Relaxed structures from a DFT study of Ga on C's site in C (Fd-3m)

They can include metastable forms and reference structures, such as a clean host or a free molecule. Learned potentials proposed many of the starting structures, and made any amorphous part.

A periodic cell (C127Ga, net moment 1 μB), relaxed in DD-RSH-CAM:
128
Lattice="7.1195 -7.1195 0 7.1195 0 7.1195 0 -7.1195 7.1195" pbc="T T T"
C 4.868 -3.981 1.331
C 3.138 -2.244 1.332
C 6.499 -5.646 1.472
C 1.471 -0.586 1.479
C 3.994 -4.891 2.225
C 2.225 -3.12 2.226
C 7.587 -8.489 2.261
C 5.747 -6.661 2.253
C 6.678 -7.564 3.119
C 4.868 -5.786 3.136
C 8.456 -5.792 3.117
C 3.112 -4.004 3.112
C 6.667 -3.988 3.129
C 1.33 -2.246 3.137
C 4.896 -2.223 3.113
C 3.138 -0.441 3.136
C 7.568 -10.232 4.003
C 5.783 -8.452 4.004
C 9.345 -8.456 4.011
C 4.002 -6.671 4.002
C 7.562 -6.674 4.006
C 2.225 -4.89 3.996
C 5.78 -4.894 4.008
C 4.003 -3.113 4.003
C 6.675 -9.343 4.893
C 4.895 -7.563 4.893
C 8.453 -7.564 4.896
C 3.138 -5.785 4.871
C 6.675 -5.784 4.895
C 10.231 -5.783 4.893
C 1.33 -3.98 4.87
C 4.896 -4.003 4.894
C 8.454 -4.003 4.894
C 3.112 -2.222 4.894
C 6.668 -2.238 4.878
C 4.868 -0.44 4.87
C 7.587 -11.976 5.745
C 2.263 -6.646 5.747
C 5.783 -10.232 5.783
C 9.345 -10.225 5.78
C 4.004 -8.451 5.784
C 7.562 -8.452 5.784
C 11.114 -8.454 5.781
C 5.784 -6.673 5.784
C 9.339 -6.673 5.783
C 4.013 -4.89 5.78
C 7.562 -4.893 5.784
C 5.78 -3.118 5.784
C 1.471 -5.639 6.528
C 6.5 -0.579 6.536
C 6.678 -11.118 6.672
C 4.895 -9.343 6.673
C 8.453 -9.34 6.672
C 3.122 -7.559 6.676
C 6.675 -7.563 6.673
C 10.227 -7.563 6.673
C 4.899 -5.782 6.673
C 8.452 -5.783 6.673
C 11.998 -5.783 6.673
C 3.138 -3.981 6.675
C 6.675 -4.005 6.674
C 10.231 -4.002 6.673
C 4.868 -2.245 6.676
C 8.455 -2.225 6.682
C 9.382 -11.977 7.537
Ga 7.595 -13.793 7.562
C 5.747 -11.984 7.574
C 4.002 -10.233 7.564
C 7.562 -10.231 7.561
C 11.122 -10.231 7.561
C 2.263 -8.487 7.589
C 5.784 -8.452 7.562
C 9.339 -8.453 7.563
C 12.866 -8.482 7.551
C 4.009 -6.673 7.563
C 7.561 -6.673 7.563
C 11.114 -6.673 7.563
C 5.784 -4.893 7.563
C 9.339 -4.893 7.563
C 7.562 -3.115 7.565
C 8.455 -11.12 8.444
C 6.675 -9.341 8.452
C 10.231 -9.343 8.452
C 4.899 -7.563 8.453
C 8.452 -7.563 8.453
C 11.998 -7.563 8.453
C 3.122 -5.786 8.45
C 6.674 -5.783 8.453
C 10.227 -5.783 8.453
C 4.895 -4.003 8.453
C 8.453 -4.005 8.454
C 6.678 -2.227 8.454
C 11.124 -12.014 9.341
C 5.78 -10.228 9.342
C 9.34 -10.233 9.341
C 12.903 -10.233 9.342
C 4.013 -8.456 9.346
C 7.562 -8.452 9.342
C 11.116 -8.453 9.344
C 5.784 -6.672 9.342
C 9.339 -6.673 9.342
C 7.561 -4.893 9.342
C 9.383 -13.819 9.379
C 7.558 -11.999 9.357
C 10.233 -11.124 10.231
C 8.454 -9.342 10.232
C 12.013 -9.342 10.232
C 6.675 -7.562 10.23
C 10.231 -7.562 10.233
C 4.895 -5.783 10.233
C 8.454 -5.782 10.23
C 6.675 -4.002 10.233
C 11.122 -13.794 11.124
C 9.34 -12.014 11.122
C 12.903 -12.013 11.121
C 7.566 -10.233 11.122
C 11.121 -10.233 11.123
C 5.78 -8.452 11.117
C 9.34 -8.451 11.123
C 7.562 -6.671 11.12
C 12.014 -11.123 12.013
C 10.233 -9.341 12.014
C 8.455 -7.554 12.009
C 6.677 -5.782 12.007
C 12.866 -13.804 12.872
C 11.116 -12.011 12.902
C 9.34 -10.231 12.904
C 7.557 -8.466 12.888

A periodic cell (C127Ga, charge -1), relaxed in DD-RSH-CAM:
128
Lattice="7.1195 -7.1195 0 7.1195 0 7.1195 0 -7.1195 7.1195" pbc="T T T"
C 4.874 -3.983 1.326
C 3.135 -2.244 1.328
C 6.536 -5.646 1.474
C 1.475 -0.584 1.474
C 3.998 -4.891 2.227
C 2.226 -3.12 2.227
C 7.586 -8.485 2.255
C 5.751 -6.652 2.256
C 6.678 -7.561 3.118
C 4.874 -5.791 3.135
C 8.452 -5.786 3.117
C 3.113 -4.006 3.112
C 6.682 -3.983 3.135
C 1.328 -2.245 3.134
C 4.897 -2.223 3.112
C 3.136 -0.438 3.134
C 7.569 -10.234 4.004
C 5.785 -8.452 4.004
C 9.345 -8.457 4.009
C 4.003 -6.669 4.003
C 7.563 -6.673 4.008
C 2.226 -4.891 3.998
C 5.78 -4.891 4.009
C 4.003 -3.114 4.004
C 6.676 -9.344 4.893
C 4.895 -7.564 4.894
C 8.456 -7.565 4.896
C 3.135 -5.791 4.873
C 6.674 -5.783 4.896
C 10.235 -5.785 4.893
C 1.328 -3.984 4.874
C 4.897 -4.006 4.896
C 8.455 -4.004 4.894
C 3.113 -2.223 4.896
C 6.682 -2.245 4.872
C 4.874 -0.437 4.873
C 7.586 -11.983 5.753
C 5.785 -10.232 5.785
C 9.345 -10.228 5.781
C 4.005 -8.452 5.786
C 7.563 -8.453 5.784
C 11.117 -8.457 5.781
C 2.256 -6.65 5.751
C 5.784 -6.674 5.785
C 9.342 -6.674 5.784
C 4.008 -4.892 5.78
C 7.563 -4.895 5.784
C 5.78 -3.119 5.781
C 1.475 -5.644 6.533
C 6.536 -0.583 6.535
C 6.677 -11.119 6.676
C 4.895 -9.344 6.674
C 8.455 -9.342 6.673
C 3.119 -7.562 6.676
C 6.675 -7.564 6.674
C 10.232 -7.565 6.672
C 4.897 -5.783 6.673
C 8.455 -5.784 6.674
C 12.011 -5.786 6.676
C 3.136 -3.983 6.68
C 6.674 -4.006 6.672
C 10.235 -4.004 6.674
C 4.874 -2.246 6.681
C 8.452 -2.228 6.676
C 9.376 -11.981 7.539
C 12.87 -8.486 7.54
Ga 7.564 -13.794 7.564
C 5.752 -11.982 7.587
C 4.003 -10.234 7.569
C 7.563 -10.231 7.564
C 11.122 -10.233 7.559
C 2.256 -8.486 7.588
C 5.784 -8.453 7.564
C 9.342 -8.453 7.564
C 4.007 -6.674 7.563
C 7.563 -6.674 7.564
C 11.119 -6.674 7.563
C 5.784 -4.895 7.564
C 9.342 -4.895 7.564
C 7.563 -3.118 7.563
C 8.453 -11.12 8.451
C 6.674 -9.342 8.454
C 10.235 -9.343 8.454
C 4.897 -7.565 8.454
C 8.455 -7.564 8.454
C 12.011 -7.561 8.45
C 3.12 -5.786 8.451
C 6.675 -5.784 8.454
C 10.233 -5.783 8.454
C 4.895 -4.004 8.453
C 8.455 -4.006 8.454
C 6.678 -2.228 8.45
C 11.124 -12.015 9.341
C 5.78 -10.229 9.346
C 9.342 -10.233 9.342
C 12.905 -10.235 9.341
C 4.009 -8.457 9.346
C 7.563 -8.453 9.342
C 11.123 -8.452 9.342
C 5.784 -6.674 9.343
C 9.342 -6.674 9.342
C 7.563 -4.895 9.343
C 9.375 -13.817 9.376
C 7.539 -11.98 9.377
C 10.234 -11.125 10.232
C 8.455 -9.344 10.233
C 12.016 -9.343 10.232
C 6.674 -7.565 10.231
C 10.235 -7.564 10.233
C 4.895 -5.784 10.233
C 8.456 -5.784 10.231
C 6.676 -4.004 10.234
C 11.123 -13.799 11.123
C 9.341 -12.016 11.124
C 12.905 -12.015 11.123
C 7.559 -10.234 11.123
C 11.123 -10.234 11.123
C 5.779 -8.456 11.118
C 9.342 -8.452 11.123
C 7.563 -6.674 11.12
C 12.016 -11.125 12.015
C 10.234 -9.343 12.015
C 8.452 -7.562 12.009
C 6.677 -5.787 12.009
C 12.871 -13.816 12.872
C 11.122 -12.016 12.905
C 9.341 -10.235 12.906
C 7.539 -8.487 12.869

A periodic cell (C127Ga, charge +3), relaxed in DD-RSH-CAM:
128
Lattice="7.1195 -7.1195 0 7.1195 0 7.1195 0 -7.1195 7.1195" pbc="T T T"
C 4.867 -3.976 1.355
C 3.133 -2.249 1.35
C 6.497 -5.608 1.515
C 1.461 -0.616 1.513
C 5.776 -6.676 2.246
C 4.003 -4.894 2.225
C 2.226 -3.125 2.228
C 7.58 -8.498 2.27
C 6.679 -7.567 3.136
C 4.867 -5.767 3.145
C 8.453 -5.789 3.134
C 3.112 -4.004 3.115
C 6.652 -3.977 3.143
C 1.337 -2.258 3.15
C 4.89 -2.223 3.114
C 3.135 -0.457 3.144
C 7.563 -10.234 4.005
C 5.784 -8.457 4.01
C 9.347 -8.457 4.016
C 4.008 -6.682 4.003
C 7.565 -6.676 4.015
C 2.227 -4.891 3.994
C 5.786 -4.894 4.014
C 4.009 -3.115 4.005
C 6.674 -9.342 4.898
C 4.894 -7.564 4.898
C 8.454 -7.565 4.904
C 3.135 -5.772 4.866
C 6.674 -5.786 4.904
C 10.233 -5.785 4.899
C 1.337 -3.971 4.86
C 4.89 -4.006 4.896
C 8.456 -4.008 4.899
C 6.652 -2.252 4.867
C 3.112 -2.226 4.895
C 4.867 -0.462 4.865
C 7.58 -11.97 5.739
C 5.784 -10.23 5.782
C 9.345 -10.224 5.782
C 4.003 -8.453 5.785
C 7.564 -8.452 5.787
C 11.122 -8.454 5.784
C 2.25 -6.662 5.751
C 5.784 -6.675 5.787
C 9.346 -6.674 5.788
C 4.012 -4.894 5.783
C 7.565 -4.897 5.787
C 5.787 -3.123 5.784
C 1.461 -5.613 6.497
C 6.497 -0.621 6.495
C 6.68 -11.106 6.671
C 4.895 -9.34 6.674
C 8.454 -9.337 6.674
C 3.115 -7.559 6.678
C 6.673 -7.563 6.677
C 10.229 -7.564 6.676
C 4.896 -5.785 6.676
C 8.454 -5.786 6.677
C 12.003 -5.788 6.677
C 3.133 -3.98 6.659
C 6.675 -4.012 6.677
C 10.233 -4.007 6.675
C 4.867 -2.254 6.654
C 8.453 -2.24 6.679
Ga 7.602 -13.794 7.564
C 5.779 -11.998 7.559
C 9.367 -11.985 7.557
C 4.008 -10.236 7.555
C 7.565 -10.226 7.563
C 11.128 -10.232 7.575
C 2.247 -8.483 7.572
C 5.784 -8.452 7.564
C 9.345 -8.452 7.565
C 12.899 -8.471 7.57
C 4.006 -6.674 7.564
C 7.565 -6.675 7.565
C 11.124 -6.674 7.564
C 5.784 -4.896 7.565
C 9.346 -4.897 7.564
C 7.565 -3.123 7.566
C 8.453 -11.11 8.45
C 6.675 -9.337 8.452
C 10.233 -9.341 8.454
C 4.895 -7.563 8.453
C 8.454 -7.563 8.452
C 12.003 -7.561 8.452
C 3.115 -5.79 8.451
C 6.673 -5.786 8.453
C 10.229 -5.785 8.454
C 4.895 -4.008 8.455
C 8.454 -4.012 8.454
C 6.68 -2.242 8.458
C 11.123 -12.015 9.344
C 5.787 -10.225 9.345
C 9.347 -10.232 9.345
C 12.903 -10.238 9.347
C 4.012 -8.456 9.346
C 7.565 -8.452 9.342
C 11.125 -8.455 9.345
C 5.784 -6.674 9.341
C 9.346 -6.675 9.341
C 7.564 -4.896 9.341
C 9.369 -13.806 9.378
C 7.573 -11.995 9.366
C 10.233 -11.125 10.234
C 8.456 -9.341 10.23
C 12.014 -9.344 10.235
C 6.675 -7.562 10.225
C 10.233 -7.564 10.23
C 4.894 -5.785 10.23
C 8.454 -5.784 10.225
C 6.674 -4.007 10.232
C 11.127 -13.787 11.126
C 9.348 -12.014 11.129
C 12.903 -12.012 11.118
C 7.583 -10.234 11.124
C 11.124 -10.235 11.124
C 5.787 -8.455 11.115
C 9.347 -8.454 11.12
C 7.565 -6.673 11.114
C 12.015 -11.124 12.014
C 10.233 -9.343 12.014
C 8.453 -7.559 11.996
C 6.679 -5.781 11.993
C 12.896 -13.792 12.883
C 11.124 -12.013 12.903
C 9.347 -10.237 12.903
C 7.573 -8.473 12.883

A periodic cell (C127Ga, charge +2, net moment 1 μB), relaxed in DD-RSH-CAM:
128
Lattice="7.1195 -7.1195 0 7.1195 0 7.1195 0 -7.1195 7.1195" pbc="T T T"
C 4.874 -3.976 1.347
C 3.143 -2.246 1.35
C 6.52 -5.619 1.503
C 1.508 -0.61 1.509
C 4 -4.889 2.231
C 2.229 -3.118 2.231
C 7.574 -8.478 2.257
C 5.759 -6.664 2.26
C 6.681 -7.558 3.131
C 4.873 -5.774 3.144
C 8.456 -5.782 3.132
C 3.117 -4.001 3.118
C 6.668 -3.976 3.144
C 1.344 -2.247 3.144
C 4.898 -2.221 3.118
C 3.142 -0.451 3.144
C 7.565 -10.23 4.008
C 5.787 -8.452 4.011
C 9.348 -8.453 4.016
C 4.007 -6.676 4.008
C 7.567 -6.671 4.016
C 2.228 -4.889 4.001
C 5.785 -4.89 4.017
C 4.008 -3.111 4.008
C 6.679 -9.339 4.9
C 4.901 -7.56 4.9
C 8.458 -7.56 4.904
C 3.142 -5.771 4.873
C 6.679 -5.781 4.904
C 10.236 -5.781 4.9
C 1.344 -3.975 4.872
C 4.898 -4.001 4.899
C 8.459 -4.003 4.9
C 3.117 -2.221 4.898
C 6.668 -2.246 4.873
C 4.873 -0.448 4.873
C 7.574 -11.982 5.76
C 5.787 -10.228 5.787
C 9.348 -10.223 5.786
C 4.01 -8.452 5.787
C 11.119 -8.452 5.786
C 7.567 -8.449 5.79
C 2.256 -6.668 5.761
C 5.789 -6.671 5.79
C 9.346 -6.67 5.79
C 4.015 -4.89 5.787
C 7.568 -4.892 5.79
C 5.786 -3.119 5.787
C 1.508 -5.612 6.508
C 6.52 -0.603 6.514
C 6.681 -11.109 6.681
C 4.9 -9.339 6.678
C 8.458 -9.335 6.679
C 3.131 -7.558 6.68
C 6.679 -7.559 6.679
C 10.233 -7.56 6.679
C 4.904 -5.781 6.679
C 8.458 -5.782 6.679
C 12.007 -5.783 6.68
C 3.143 -3.976 6.667
C 6.679 -4.006 6.678
C 10.237 -4.003 6.678
C 4.873 -2.245 6.67
C 8.456 -2.234 6.679
Ga 7.565 -13.79 7.568
C 5.759 -11.98 7.574
C 9.375 -11.983 7.566
C 4.006 -10.23 7.562
C 7.567 -10.224 7.568
C 11.126 -10.23 7.574
C 2.256 -8.477 7.57
C 12.879 -8.481 7.562
C 5.789 -8.449 7.567
C 9.346 -8.449 7.568
C 4.015 -6.671 7.568
C 7.568 -6.671 7.568
C 11.122 -6.671 7.568
C 5.789 -4.892 7.569
C 9.346 -4.892 7.568
C 7.567 -3.117 7.568
C 8.456 -11.107 8.457
C 6.679 -9.335 8.458
C 10.237 -9.338 8.459
C 4.904 -7.56 8.458
C 8.458 -7.56 8.457
C 12.007 -7.558 8.456
C 3.13 -5.783 8.456
C 6.679 -5.782 8.457
C 10.233 -5.781 8.458
C 4.9 -4.003 8.458
C 8.458 -4.006 8.458
C 6.681 -2.233 8.456
C 11.13 -12.009 9.349
C 5.786 -10.222 9.349
C 9.349 -10.227 9.349
C 12.907 -10.233 9.349
C 4.015 -8.452 9.35
C 11.125 -8.451 9.349
C 7.568 -8.449 9.346
C 5.789 -6.67 9.347
C 9.346 -6.671 9.346
C 7.567 -4.892 9.346
C 9.375 -13.792 9.376
C 7.564 -11.979 9.38
C 10.238 -11.12 10.238
C 8.459 -9.338 10.236
C 12.019 -9.34 10.238
C 6.679 -7.561 10.232
C 10.236 -7.561 10.236
C 4.901 -5.781 10.236
C 8.458 -5.781 10.232
C 6.679 -4.003 10.236
C 11.126 -13.785 11.128
C 9.349 -12.009 11.131
C 12.907 -12.009 11.126
C 7.576 -10.23 11.128
C 11.128 -10.23 11.128
C 5.785 -8.452 11.119
C 9.349 -8.451 11.125
C 7.567 -6.671 11.12
C 12.019 -11.121 12.018
C 10.238 -9.34 12.018
C 8.456 -7.559 12.004
C 6.681 -5.783 12.006
C 12.878 -13.797 12.876
C 11.125 -12.01 12.907
C 9.349 -10.233 12.907
C 7.564 -8.482 12.875

A periodic cell (C127Ga, charge +1, net moment 2 μB), relaxed in DD-RSH-CAM:
128
Lattice="7.1195 -7.1195 0 7.1195 0 7.1195 0 -7.1195 7.1195" pbc="T T T"
C 4.873 -3.981 1.339
C 3.136 -2.247 1.339
C 6.508 -5.625 1.496
C 1.462 -0.603 1.496
C 3.999 -4.894 2.225
C 2.226 -3.124 2.228
C 7.582 -8.497 2.268
C 5.76 -6.669 2.253
C 6.679 -7.567 3.127
C 4.872 -5.78 3.138
C 8.455 -5.79 3.125
C 3.116 -4.005 3.113
C 6.667 -3.982 3.137
C 1.335 -2.252 3.143
C 4.896 -2.223 3.113
C 3.136 -0.448 3.138
C 7.566 -10.234 4.004
C 5.782 -8.455 4.008
C 9.345 -8.457 4.014
C 4.004 -6.675 4.003
C 7.563 -6.675 4.011
C 2.226 -4.891 3.994
C 5.783 -4.894 4.012
C 4.005 -3.114 4.004
C 6.676 -9.343 4.895
C 4.895 -7.564 4.896
C 8.455 -7.565 4.899
C 3.136 -5.78 4.869
C 6.675 -5.785 4.9
C 10.234 -5.785 4.895
C 1.335 -3.976 4.865
C 4.896 -4.005 4.895
C 8.456 -4.006 4.896
C 3.116 -2.223 4.895
C 6.667 -2.247 4.871
C 4.872 -0.448 4.869
C 7.582 -11.97 5.739
C 2.253 -6.655 5.748
C 5.783 -10.23 5.783
C 9.345 -10.224 5.78
C 4.002 -8.452 5.785
C 7.563 -8.453 5.785
C 11.118 -8.455 5.783
C 5.783 -6.675 5.786
C 9.343 -6.674 5.785
C 4.011 -4.892 5.781
C 7.564 -4.896 5.786
C 5.783 -3.122 5.783
C 1.461 -5.626 6.512
C 6.508 -0.603 6.512
C 6.68 -11.112 6.67
C 4.895 -9.342 6.673
C 8.455 -9.339 6.673
C 3.117 -7.559 6.678
C 6.675 -7.563 6.675
C 10.232 -7.563 6.674
C 4.897 -5.784 6.674
C 8.455 -5.785 6.675
C 12.006 -5.786 6.675
C 3.136 -3.982 6.669
C 6.675 -4.009 6.675
C 10.234 -4.005 6.674
C 4.873 -2.248 6.669
C 8.454 -2.234 6.679
C 9.371 -11.981 7.546
Ga 7.593 -13.794 7.564
C 5.761 -11.987 7.567
C 4.004 -10.234 7.561
C 7.563 -10.228 7.562
C 11.123 -10.233 7.566
C 2.252 -8.487 7.581
C 5.783 -8.452 7.563
C 9.343 -8.452 7.564
C 12.88 -8.48 7.56
C 4.005 -6.674 7.564
C 7.563 -6.674 7.564
C 11.12 -6.674 7.564
C 5.783 -4.896 7.564
C 9.343 -4.896 7.563
C 7.563 -3.121 7.565
C 8.454 -11.115 8.448
C 3.117 -5.789 8.45
C 6.675 -9.339 8.452
C 10.234 -9.342 8.453
C 4.897 -7.564 8.453
C 8.455 -7.563 8.452
C 12.006 -7.562 8.452
C 6.675 -5.785 8.453
C 10.232 -5.784 8.453
C 4.895 -4.006 8.454
C 8.455 -4.009 8.454
C 6.68 -2.236 8.457
C 11.121 -12.015 9.342
C 5.783 -10.227 9.344
C 9.343 -10.232 9.343
C 12.902 -10.237 9.344
C 4.011 -8.456 9.346
C 7.563 -8.452 9.341
C 11.121 -8.454 9.344
C 5.783 -6.673 9.341
C 9.343 -6.674 9.341
C 7.562 -4.896 9.342
C 9.372 -13.813 9.379
C 7.561 -11.989 9.369
C 10.234 -11.125 10.232
C 8.456 -9.342 10.231
C 12.015 -9.344 10.234
C 6.675 -7.563 10.228
C 10.234 -7.564 10.232
C 4.895 -5.784 10.231
C 8.455 -5.783 10.227
C 6.676 -4.005 10.232
C 11.124 -13.792 11.124
C 9.343 -12.014 11.126
C 12.902 -12.013 11.119
C 7.571 -10.234 11.123
C 11.122 -10.234 11.123
C 5.782 -8.455 11.115
C 9.344 -8.453 11.121
C 7.563 -6.673 11.116
C 12.015 -11.124 12.013
C 10.234 -9.343 12.014
C 8.455 -7.558 12.002
C 6.679 -5.781 12
C 12.879 -13.798 12.874
C 11.121 -12.013 12.903
C 9.344 -10.235 12.904
C 7.561 -8.478 12.877
